Crystal record: YSc2S3 (P-3m1)

The starting structure is a calculated one from the Open Quantum Materials Database.

How was it computed?
We optimised the atoms and lattice with plane-wave r2SCAN in our DFT code, keeping the symmetry. For comparison we relaxed it with PBEsol (our DFT code) and the machine-learned potential SevenNet-0.

Computing times, on virtual CPUs of a shared AMD EPYC server
Method | k-points | One run
r2SCAN (our DFT code) | 12×12×4 | 47 s on 1 CPU
r2SCAN (VASP) | 12×12×4 | not given
PBEsol (our DFT code) | 12×12×4 | 31 s on 1 CPU
r2SCAN+SOC (our DFT code) | 12×12×4 | 53 s on 1 CPU
HSE06 (our DFT code) | 11×11×4 | 29 s on 6 CPUs
HSEsol+SOC (our DFT code) | 11×11×4 | 84 s on 16 CPUs
SevenNet-0 | n/a | under 1 s on 1 CPU
One run is the wall time to compute the 6-atom cell from scratch, at fixed geometry with those k-points, plus any analysis of its bands, orbitals and charges, which differs between methods.

The formation energy's elemental references include the S8 molecule. The density of states is a broadened average over interpolated bands, and can be 20% or more from the value at the Fermi level itself.

Where are the atoms?
The crystal is trigonal (P-3m1). Its primitive cell in POSCAR format:
YSc2S3
1.0
3.7579 0 0
-1.8789 3.2544 0
0 0 9.2229
S Sc Y
3 2 1
Direct
0 0 0.5
0.3333 0.6667 0.8186
0.6667 0.3333 0.1814
0.3333 0.6667 0.3396
0.6667 0.3333 0.6604
0 0 0

What does the calculation predict?
Property | r2SCAN | PBEsol | SevenNet-0
Formation energy (eV/atom) | −2.187 | −2.056 | −1.918
Volume per atom (Å³) | 18.80 | 18.13 | 19.06
Bulk modulus (GPa) | n/a | 107 | 91
Density of states at E_F (states/eV per atom) | 0.47 | 0.47 | n/a
Shear modulus (GPa) | n/a | 56 | 29
Debye temperature from elasticity (K) | n/a | 459 | 338
Highest phonon at Γ (cm⁻¹) | n/a | 320 | 289

It has no band gap in r2SCAN, and the states at the Fermi level are mainly Sc d and Y d. It has none in HSE06 or HSEsol+SOC either.

What is known of its stability?
At 0 K, PBEsol finds no imaginary vibration at the zone centre.